Relaxed structures: ZrS2I2

One point defect at a time was put into ZrS2I2: S vacancy (site 1 of 2); I vacancy (site 2 of 2); I interstitial. The perfect cell has 30 atoms. Its lattice was held, and the atoms relaxed.

ZrS2I2 (P-1), relaxed in r2SCAN+D3(BJ):
{"group": "P-1", "cell": {"a": 7.167, "b": 7.185, "c": 7.881, "alpha": 67.22, "beta": 63.28, "gamma": 61.15}, "sites": [["I", "2i", 0.0318, 0.4136, 0.2508], ["I", "2i", 0.4331, 0.8107, 0.2526], ["S", "2i", 0.1322, 0.0495, 0.7107], ["S", "2i", 0.291, 0.7779, 0.8883], ["Zr", "2i", 0.1369, 0.1348, 0.0014]]}

ZrS2I2 (P-1), relaxed in rVV10:
{"group": "P-1", "cell": {"a": 7.221, "b": 7.244, "c": 7.82, "alpha": 86.93, "beta": 62.7, "gamma": 60.88}, "sites": [["I", "2i", 0.2888, 0.4111, 0.7435], ["I", "2i", 0.3101, 0.196, 0.2582], ["S", "2i", 0.1584, 0.9497, 0.7024], ["S", "2i", 0.1818, 0.7749, 0.1139], ["Zr", "2i", 0.1386, 0.1336, 0.998]]}

A neutral S vacancy (site 1 of 2) in ZrS2I2 (P-1), 30-atom cell, relaxed in r2SCAN+D3(BJ):
29
Lattice="-0.0863 4.7483 -6.8793 0.171 -7.8389 -6.855 -10.6223 -6.3136 0.0123" pbc="T T T"
I -7.851 -6.41 -12.06
I -3.812 -4.012 -12.073
S 0.011 -3.014 -11.716
S -3.422 -1.745 -8.864
I -10.25 -7.092 -8.571
I -6.106 -4.635 -8.551
I -9.578 -10.875 -8.505
I -3.135 -7.021 -8.534
S -6.514 -8.667 -8.213
S -9.77 -3.156 -7.614
S -2.606 -3.156 -7.602
Zr -4.981 -2.434 -6.869
Zr -2.07 -0.73 -6.866
Zr -1.522 3.873 -6.873
Zr -8.459 -8.727 -6.776
Zr -5.53 -6.995 -6.769
Zr -9.245 -0.735 -6.83
S -4.449 0 -6.155
S -7.908 -6.313 -6.012
S -0.732 -6.306 -6.037
I -4.421 -4.828 -5.055
I -0.238 -2.371 -5.054
I -7.336 -2.348 -5.097
I -0.999 1.412 -5.145
S -3.633 -1.404 -4.892
S -7.062 -7.761 -4.828
S -10.514 -6.461 -1.947
I -6.8 -5.55 -1.724
I -2.511 -3.019 -1.723

A neutral S vacancy (site 1 of 2) in ZrS2I2 (P-1), 30-atom cell, relaxed in rVV10:
29
Lattice="-0.1027 4.7862 -6.7989 0.1239 -7.8705 -6.7526 -10.7182 -6.3764 -0.0206" pbc="T T T"
I -7.961 -6.453 -11.886
I -3.915 -4.051 -11.894
S -0.074 -3.001 -11.503
S -3.464 -1.759 -8.82
I -9.72 -10.94 -8.458
I -10.363 -7.112 -8.532
I -3.204 -7.027 -8.47
I -6.217 -4.657 -8.496
S -6.598 -8.741 -8.16
S -9.863 -3.207 -7.56
S -2.649 -3.191 -7.526
Zr -5.048 -2.443 -6.801
Zr -9.347 -0.756 -6.77
Zr -2.117 -0.737 -6.786
Zr -1.548 3.909 -6.803
Zr -8.566 -8.782 -6.713
Zr -5.625 -7.046 -6.694
S -4.519 0.02 -6.081
S -8.025 -6.338 -5.943
S -0.797 -6.308 -5.939
I -4.473 -4.868 -4.966
I -7.426 -2.391 -5.007
I -0.277 -2.413 -4.953
I -1.009 1.418 -5.047
S -3.703 -1.406 -4.787
S -7.178 -7.807 -4.727
S -10.59 -6.53 -2.007
I -6.857 -5.562 -1.754
I -2.561 -3.033 -1.743

A neutral I vacancy (site 2 of 2) in ZrS2I2 (P-1), 30-atom cell, spin-polarized, relaxed in r2SCAN+D3(BJ):
29
Lattice="-0.0863 4.7483 -6.8793 0.171 -7.8389 -6.855 -10.6223 -6.3136 0.0123" pbc="T T T"
I -7.996 -6.388 -11.981
S 0.032 -2.979 -11.678
S -6.946 -8.034 -8.889
S -3.436 -1.719 -8.865
I -6.114 -4.511 -8.707
I -10.355 -7.046 -8.569
I -9.538 -10.853 -8.539
I -3.17 -7.121 -8.405
S -9.642 -3.183 -7.773
S -6.049 -9.343 -7.566
S -2.624 -3.131 -7.602
Zr -5.697 -6.839 -6.99
Zr -5.003 -2.406 -6.885
Zr -2.104 -0.694 -6.861
Zr -1.276 3.9 -6.927
Zr -8.472 -8.72 -6.848
Zr -9.296 -0.772 -6.85
S -8.03 -6.254 -6.094
S -4.494 -0.016 -6.109
S -0.751 -6.293 -5.987
I -4.444 -4.955 -5.165
I -7.339 -2.416 -5.137
I -0.201 -2.305 -5.118
I -1.235 1.547 -5.082
S -7.045 -7.641 -4.923
S -3.642 -1.426 -4.871
S -10.411 -6.474 -2.066
I -6.756 -5.474 -1.711
I -2.539 -2.998 -1.696

A neutral I vacancy (site 2 of 2) in ZrS2I2 (P-1), 30-atom cell, spin-polarized, relaxed in rVV10:
29
Lattice="-0.1027 4.7862 -6.7989 0.1239 -7.8705 -6.7526 -10.7182 -6.3764 -0.0206" pbc="T T T"
I -8.105 -6.437 -11.799
S -0.062 -2.969 -11.479
S -7.019 -8.101 -8.838
S -3.474 -1.749 -8.821
I -6.21 -4.536 -8.657
I -9.672 -10.913 -8.485
I -10.47 -7.054 -8.515
I -3.237 -7.128 -8.352
S -9.752 -3.225 -7.723
S -6.117 -9.422 -7.474
S -2.663 -3.174 -7.518
Zr -5.787 -6.884 -6.904
Zr -1.324 3.936 -6.861
Zr -8.569 -8.766 -6.773
Zr -5.069 -2.427 -6.815
Zr -9.389 -0.785 -6.795
Zr -2.156 -0.707 -6.777
S -8.146 -6.272 -6.011
S -4.572 -0.007 -6.036
S -0.816 -6.294 -5.904
I -4.485 -5 -5.063
I -7.439 -2.482 -5.066
I -0.239 -2.341 -5.01
I -1.28 1.571 -4.985
S -7.15 -7.68 -4.814
S -3.716 -1.436 -4.763
S -10.503 -6.525 -2.122
I -6.816 -5.491 -1.744
I -2.61 -3.013 -1.709

A neutral I interstitial in ZrS2I2 (P-1), 30-atom cell, relaxed in r2SCAN+D3(BJ):
31
Lattice="-0.0863 4.7483 -6.8793 0.171 -7.8389 -6.855 -10.6223 -6.3136 0.0123" pbc="T T T"
I -8.557 -6.398 -11.91
I -3.49 -3.482 -11.86
S 0.035 -2.933 -11.777
I -5.253 -6.333 -11.132
S -3.415 -1.632 -8.927
I -9.506 -10.824 -8.608
S -6.793 -8.177 -8.636
I -3.139 -7.095 -8.468
I -10.242 -7.039 -8.535
I -6.188 -4.644 -8.503
S -2.602 -3.122 -7.77
S -9.754 -3.145 -7.65
S -6.036 -9.552 -7.284
Zr -4.982 -2.416 -6.999
Zr -2.052 -0.699 -6.935
Zr -1.497 3.881 -6.891
Zr -8.461 -8.752 -6.741
Zr -5.508 -7.058 -6.69
S -0.74 -6.302 -6.154
S -4.451 -0.036 -6.25
S -7.891 -6.344 -5.937
I -4.47 -4.752 -5.16
I -7.314 -2.228 -5.183
I -0.294 -2.269 -5.131
I -1.104 1.457 -5.134
S -3.628 -1.436 -5.004
S -7.075 -7.794 -4.722
S -10.513 -6.486 -2.02
I -6.795 -5.498 -1.813
I -2.532 -2.983 -1.756
Zr -9.168 -5.452 -0.05

A neutral I interstitial in ZrS2I2 (P-1), 30-atom cell, relaxed in rVV10:
31
Lattice="-0.1027 4.7862 -6.7989 0.1239 -7.8705 -6.7526 -10.7182 -6.3764 -0.0206" pbc="T T T"
I -8.702 -6.45 -11.762
I -3.572 -3.529 -11.703
S -0.044 -2.921 -11.582
I -5.424 -6.306 -10.993
S -3.439 -1.654 -8.87
I -9.654 -10.885 -8.575
S -6.879 -8.224 -8.585
I -10.354 -7.059 -8.481
I -3.208 -7.094 -8.412
I -6.364 -4.637 -8.369
S -2.638 -3.172 -7.68
S -9.845 -3.202 -7.626
S -6.127 -9.633 -7.207
Zr -5.032 -2.426 -6.914
Zr -2.083 -0.714 -6.844
Zr -8.573 -8.81 -6.678
Zr -5.605 -7.108 -6.599
S -4.495 -0.022 -6.199
S -0.809 -6.31 -6.072
S -8.013 -6.382 -5.83
I -4.512 -4.793 -5.052
I -7.405 -2.269 -5.096
I -0.336 -2.317 -5.02
I -1.093 1.468 -5.046
S -3.692 -1.43 -4.888
S -7.183 -7.867 -4.611
S -10.582 -6.553 -2.109
I -6.837 -5.493 -1.833
I -2.591 -2.999 -1.779
Zr -9.255 -5.517 -0.094
Zr -1.407 -0.87 -0.048
